Relaxed structures: BaN2

Films of BaN2 with (010) faces were cut to different thicknesses. Each has the bulk's composition, and bare surfaces. The in-plane lattice was held at the bulk's, and all atoms relaxed.

The (010) surface of BaN2 (C2/c), 4.4 Å film, relaxed in r2SCAN (VASP):
12
Lattice="7.275 -0.0002 0 -1.8253 6.8968 0 0 0 16.0963" pbc="T T F"
N 3.52 2.211 6.615
N 5.567 4.686 6.615
Ba 5.456 0 6.886
Ba 0.906 3.448 7.152
N 3.018 1.512 7.485
N -1.206 5.384 7.485
N 6.656 1.512 8.611
N 2.432 5.384 8.611
Ba 4.544 3.448 8.944
Ba 1.819 0 9.21
N -0.117 2.211 9.481
N 1.93 4.686 9.481

The (010) surface of BaN2 (C2/c), 6.5 Å film, relaxed in r2SCAN (VASP):
18
Lattice="7.275 -0.0002 0 -1.8253 6.8968 0 0 0 18.2727" pbc="T T F"
N 3.506 2.181 6.544
N 5.582 4.716 6.544
Ba 5.456 0 6.845
N 2.987 1.474 7.356
N -1.175 5.423 7.356
Ba 0.906 3.448 7.58
N 6.571 1.371 8.647
N 2.517 5.525 8.647
Ba 4.544 3.448 9.027
Ba 1.819 0 9.245
N -0.208 2.077 9.626
N 2.021 4.82 9.626
Ba 5.456 0 10.693
N 3.376 1.974 10.916
N 5.712 4.922 10.916
Ba 0.906 3.448 11.427
N 2.857 1.268 11.728
N -1.045 5.629 11.728

The (010) surface of BaN2 (C2/c), 8.7 Å film, relaxed in r2SCAN (VASP):
24
Lattice="7.275 -0.0002 0 -1.8253 6.8968 0 0 0 20.4491" pbc="T T F"
N 3.397 2.078 6.523
N 5.691 4.819 6.523
Ba 5.456 0 6.817
N 2.935 1.397 7.392
Ba 0.906 3.448 7.413
N -1.123 5.499 7.392
N 6.596 1.371 8.603
N 2.491 5.525 8.603
Ba 4.544 3.448 9.017
Ba 1.819 0 9.424
N -0.195 2.054 9.545
N 2.008 4.843 9.545
N 3.442 2.053 10.904
N 5.645 4.843 10.904
Ba 5.456 0 11.025
Ba 0.906 3.448 11.432
N 2.958 1.371 11.846
N -1.146 5.525 11.846
Ba 4.544 3.448 13.037
N 6.573 1.397 13.057
N 2.515 5.499 13.057
Ba 1.819 0 13.632
N -0.241 2.078 13.926
N 2.053 4.819 13.926
